Relaxed structures: V5Al3

Films of V5Al3 with (100) faces were cut to different thicknesses. Each has the bulk's composition, and bare surfaces. The in-plane lattice was held at the bulk's, and all atoms relaxed.

V5Al3 (I4/mmm), relaxed in PBEsol:
{"group": "I4/mmm", "cell": {"a": 3.659, "c": 16.349}, "sites": [["Al", "2b", 0, 0, 0.5], ["Al", "4e", 0, 0, 0.2493], ["V", "2a", 0, 0, 0], ["V", "8g", 0, 0.5, 0.1257]]}

V5Al3 (I4/mmm), relaxed in r2SCAN+D3(BJ)-ATM:
{"group": "I4/mmm", "cell": {"a": 3.663, "c": 16.4}, "sites": [["Al", "2b", 0, 0, 0.5], ["Al", "4e", 0, 0, 0.2491], ["V", "2a", 0, 0, 0], ["V", "8g", 0, 0.5, 0.1261]]}

The (100) surface of V5Al3 (I4/mmm), 3.7 Å film, relaxed in r2SCAN:
16
Lattice="16.4566 0 0 0 3.6768 0 0 0 14.8285" pbc="T T F"
Al 0 1.838 6.045
V 2.067 0 6.386
V 14.39 0 6.386
Al 4.266 1.838 6.487
Al 12.191 1.838 6.487
V 8.228 1.838 6.829
V 6.408 0 6.927
V 10.048 0 6.927
V 1.82 1.838 7.902
V 14.637 1.838 7.902
V 0 0 7.999
Al 3.962 0 8.341
Al 12.494 0 8.341
V 6.162 1.838 8.443
V 10.295 1.838 8.443
Al 8.228 0 8.783

The (100) surface of V5Al3 (I4/mmm), 3.7 Å film, relaxed in PBEsol:
16
Lattice="16.3475 0 0 0 3.6594 0 0 0 14.8285" pbc="T T F"
Al 0 1.83 6.037
V 2.053 0 6.397
V 14.294 0 6.397
Al 4.235 1.83 6.478
Al 12.112 1.83 6.478
V 8.174 1.83 6.84
V 6.372 0 6.927
V 9.975 0 6.927
V 1.801 1.83 7.902
V 14.546 1.83 7.902
V 0 0 7.989
Al 3.939 0 8.35
Al 12.409 0 8.35
V 6.121 1.83 8.431
V 10.227 1.83 8.431
Al 8.174 0 8.791

The (100) surface of V5Al3 (I4/mmm), 3.7 Å film, relaxed in r2SCAN+D3(BJ)-ATM:
16
Lattice="16.3994 0 0 0 3.6633 0 0 0 14.8285" pbc="T T F"
Al 0 1.832 6.061
V 2.06 0 6.393
V 14.34 0 6.393
Al 4.247 1.832 6.48
Al 12.153 1.832 6.48
V 8.2 1.832 6.809
V 6.377 0 6.909
V 10.022 0 6.909
V 1.822 1.832 7.919
V 14.577 1.832 7.919
V 0 0 8.019
Al 3.953 0 8.348
Al 12.446 0 8.348
V 6.14 1.832 8.436
V 10.259 1.832 8.436
Al 8.2 0 8.768

The (100) surface of V5Al3 (I4/mmm), 5.5 Å film, relaxed in r2SCAN:
24
Lattice="16.4566 0 0 0 3.6768 0 0 0 16.6571" pbc="T T F"
Al 0 1.838 6.448
Al 4.154 1.838 6.376
Al 12.303 1.838 6.376
V 8.228 1.838 6.54
V 1.98 0 6.707
V 6.268 0 6.661
V 10.189 0 6.661
V 14.477 0 6.707
V 0 0 8.329
Al 4.142 0 8.329
Al 8.228 0 8.329
Al 12.315 0 8.329
V 2.095 1.838 8.329
V 6.195 1.838 8.329
V 10.261 1.838 8.329
V 14.362 1.838 8.329
V 1.98 0 9.95
V 6.268 0 9.996
V 10.189 0 9.996
V 14.477 0 9.95
V 8.228 1.838 10.117
Al 0 1.838 10.209
Al 4.154 1.838 10.282
Al 12.303 1.838 10.282

The (100) surface of V5Al3 (I4/mmm), 5.5 Å film, relaxed in PBEsol:
24
Lattice="16.3475 0 0 0 3.6594 0 0 0 16.6571" pbc="T T F"
Al 0 1.83 6.44
Al 4.12 1.83 6.369
Al 12.227 1.83 6.369
V 8.174 1.83 6.558
V 1.958 0 6.743
V 6.233 0 6.681
V 10.115 0 6.681
V 14.39 0 6.743
V 0 0 8.329
Al 4.12 0 8.329
Al 8.174 0 8.329
Al 12.228 0 8.329
V 2.081 1.83 8.329
V 6.158 1.83 8.329
V 10.189 1.83 8.329
V 14.267 1.83 8.329
V 1.958 0 9.914
V 14.39 0 9.914
V 6.233 0 9.976
V 10.115 0 9.976
V 8.174 1.83 10.1
Al 0 1.83 10.218
Al 4.12 1.83 10.288
Al 12.227 1.83 10.288

The (100) surface of V5Al3 (I4/mmm), 5.5 Å film, relaxed in r2SCAN+D3(BJ)-ATM:
24
Lattice="16.3994 0 0 0 3.6633 0 0 0 16.6571" pbc="T T F"
Al 0 1.832 6.443
Al 4.138 1.832 6.374
Al 12.262 1.832 6.374
V 8.2 1.832 6.537
V 1.974 0 6.699
V 6.245 0 6.656
V 10.154 0 6.656
V 14.426 0 6.699
V 0 0 8.329
Al 4.126 0 8.329
Al 8.2 0 8.329
Al 12.274 0 8.329
V 2.086 1.832 8.329
V 6.171 1.832 8.329
V 10.229 1.832 8.329
V 14.313 1.832 8.329
V 1.974 0 9.958
V 6.245 0 10.001
V 10.154 0 10.001
V 14.426 0 9.958
V 8.2 1.832 10.12
Al 0 1.832 10.214
Al 4.138 1.832 10.283
Al 12.262 1.832 10.283

The (100) surface of V5Al3 (I4/mmm), 7.3 Å film, relaxed in r2SCAN:
32
Lattice="16.4566 0 0 0 3.6768 0 0 0 18.4856" pbc="T T F"
Al 0 1.838 6.387
Al 4.208 1.838 6.352
Al 12.248 1.838 6.352
V 1.96 0 6.648
V 14.497 0 6.648
V 6.328 0 6.701
V 10.129 0 6.701
V 8.228 1.838 6.68
V 0 0 8.239
Al 4.135 0 8.264
Al 12.322 0 8.264
V 2.121 1.838 8.276
V 14.335 1.838 8.276
V 6.167 1.838 8.395
V 10.29 1.838 8.395
Al 8.228 0 8.469
Al 0 1.838 10.017
V 2.062 0 10.09
V 14.395 0 10.09
V 6.107 0 10.209
V 10.35 0 10.209
Al 4.093 1.838 10.222
V 8.228 1.838 10.247
Al 12.363 1.838 10.222
V 0 0 11.806
V 1.9 1.838 11.784
V 6.269 1.838 11.837
V 10.188 1.838 11.837
V 14.556 1.838 11.784
Al 4.02 0 12.133
Al 8.228 0 12.099
Al 12.437 0 12.133

The (100) surface of V5Al3 (I4/mmm), 7.3 Å film, relaxed in PBEsol:
32
Lattice="16.3475 0 0 0 3.6594 0 0 0 18.4856" pbc="T T F"
Al 4.184 1.83 6.347
Al 12.164 1.83 6.347
Al 0 1.83 6.389
V 1.951 0 6.672
V 6.297 0 6.721
V 10.05 0 6.721
V 14.396 0 6.672
V 8.174 1.83 6.704
V 0 0 8.241
Al 4.115 0 8.265
Al 12.232 0 8.265
V 2.106 1.83 8.281
V 14.242 1.83 8.281
V 6.134 1.83 8.407
V 10.214 1.83 8.407
Al 8.174 0 8.485
Al 0 1.83 10
V 2.04 0 10.078
V 14.307 0 10.078
V 6.068 0 10.204
V 10.28 0 10.204
Al 4.059 1.83 10.221
V 8.174 1.83 10.245
Al 12.289 1.83 10.221
V 0 0 11.782
V 1.877 1.83 11.765
V 6.223 1.83 11.814
V 10.125 1.83 11.814
V 14.471 1.83 11.765
Al 3.99 0 12.138
Al 8.174 0 12.096
Al 12.358 0 12.138

The (100) surface of V5Al3 (I4/mmm), 7.3 Å film, relaxed in r2SCAN+D3(BJ)-ATM:
32
Lattice="16.3994 0 0 0 3.6633 0 0 0 18.4856" pbc="T T F"
Al 0 1.832 6.387
Al 4.191 1.832 6.354
Al 12.208 1.832 6.354
V 1.955 0 6.648
V 14.444 0 6.648
V 6.303 0 6.701
V 10.096 0 6.701
V 8.2 1.832 6.676
V 0 0 8.243
Al 4.12 0 8.266
Al 12.279 0 8.266
V 2.113 1.832 8.28
V 14.286 1.832 8.28
V 6.143 1.832 8.395
V 10.256 1.832 8.395
Al 8.2 0 8.467
Al 0 1.832 10.019
V 2.057 0 10.09
V 14.343 0 10.09
V 6.086 0 10.205
V 10.313 0 10.205
Al 4.08 1.832 10.22
V 8.2 1.832 10.243
Al 12.32 1.832 10.22
V 0 0 11.81
V 1.896 1.832 11.785
V 6.245 1.832 11.837
V 10.155 1.832 11.837
V 14.503 1.832 11.785
Al 4.008 0 12.132
Al 8.2 0 12.099
Al 12.391 0 12.132

The (100) surface of V5Al3 (I4/mmm), 9.1 Å film, relaxed in r2SCAN:
40
Lattice="16.4566 0 0 0 3.6768 0 0 0 20.3141" pbc="T T F"
Al 4.149 1.838 6.338
Al 12.307 1.838 6.338
Al 0 1.838 6.46
V 6.3 0 6.648
V 10.157 0 6.648
V 8.228 1.838 6.591
V 1.925 0 6.682
V 14.531 0 6.682
Al 4.116 0 8.24
Al 12.34 0 8.24
V 2.093 1.838 8.329
V 6.158 1.838 8.329
V 10.298 1.838 8.329
V 14.363 1.838 8.329
V 0 0 8.361
Al 8.228 0 8.38
V 2.097 0 10.157
V 6.141 0 10.157
V 10.316 0 10.157
V 14.36 0 10.157
Al 0 1.838 10.157
Al 4.131 1.838 10.157
V 8.228 1.838 10.157
Al 12.325 1.838 10.157
Al 8.228 0 11.934
V 0 0 11.953
V 2.093 1.838 11.985
V 6.158 1.838 11.985
V 10.298 1.838 11.985
V 14.363 1.838 11.985
Al 4.116 0 12.074
Al 12.34 0 12.074
V 1.925 0 13.632
V 14.531 0 13.632
V 6.3 0 13.666
V 10.157 0 13.666
V 8.228 1.838 13.723
Al 0 1.838 13.854
Al 4.149 1.838 13.976
Al 12.307 1.838 13.976

The (100) surface of V5Al3 (I4/mmm), 9.1 Å film, relaxed in PBEsol:
40
Lattice="16.3475 0 0 0 3.6594 0 0 0 20.3141" pbc="T T F"
Al 4.121 1.83 6.341
Al 12.226 1.83 6.341
Al 0 1.83 6.471
V 8.174 1.83 6.631
V 1.909 0 6.719
V 6.27 0 6.679
V 10.077 0 6.679
V 14.438 0 6.719
Al 4.092 0 8.249
Al 12.256 0 8.249
V 2.077 1.83 8.343
V 6.122 1.83 8.345
V 10.226 1.83 8.345
V 14.27 1.83 8.343
V 0 0 8.371
Al 8.174 0 8.407
V 2.076 0 10.157
V 6.098 0 10.157
V 10.25 0 10.157
V 14.272 0 10.157
Al 0 1.83 10.157
Al 4.094 1.83 10.157
V 8.174 1.83 10.157
Al 12.253 1.83 10.157
V 0 0 11.943
Al 8.174 0 11.907
V 2.077 1.83 11.972
V 6.122 1.83 11.969
V 10.226 1.83 11.969
V 14.27 1.83 11.972
Al 4.092 0 12.065
Al 12.256 0 12.065
V 1.909 0 13.595
V 6.27 0 13.635
V 10.077 0 13.635
V 14.438 0 13.595
V 8.174 1.83 13.683
Al 0 1.83 13.844
Al 4.121 1.83 13.973
Al 12.226 1.83 13.973

The (100) surface of V5Al3 (I4/mmm), 9.1 Å film, relaxed in r2SCAN+D3(BJ)-ATM:
40
Lattice="16.3994 0 0 0 3.6633 0 0 0 20.3141" pbc="T T F"
Al 4.135 1.832 6.344
Al 12.265 1.832 6.344
Al 0 1.832 6.463
V 8.2 1.832 6.597
V 1.923 0 6.683
V 6.277 0 6.654
V 10.123 0 6.654
V 14.476 0 6.683
Al 4.101 0 8.247
Al 12.298 0 8.247
V 2.086 1.832 8.334
V 6.135 1.832 8.336
V 10.264 1.832 8.336
V 14.314 1.832 8.334
V 0 0 8.365
Al 8.2 0 8.386
V 2.089 0 10.157
V 6.117 0 10.157
V 10.283 0 10.157
V 14.311 0 10.157
Al 0 1.832 10.157
Al 4.115 1.832 10.157
V 8.2 1.832 10.157
Al 12.285 1.832 10.157
V 0 0 11.949
Al 8.2 0 11.928
V 2.086 1.832 11.98
V 6.135 1.832 11.978
V 10.264 1.832 11.978
V 14.314 1.832 11.98
Al 4.101 0 12.067
Al 12.298 0 12.067
V 1.923 0 13.631
V 14.476 0 13.631
V 6.277 0 13.661
V 10.123 0 13.661
V 8.2 1.832 13.717
Al 0 1.832 13.851
Al 4.135 1.832 13.971
Al 12.265 1.832 13.971
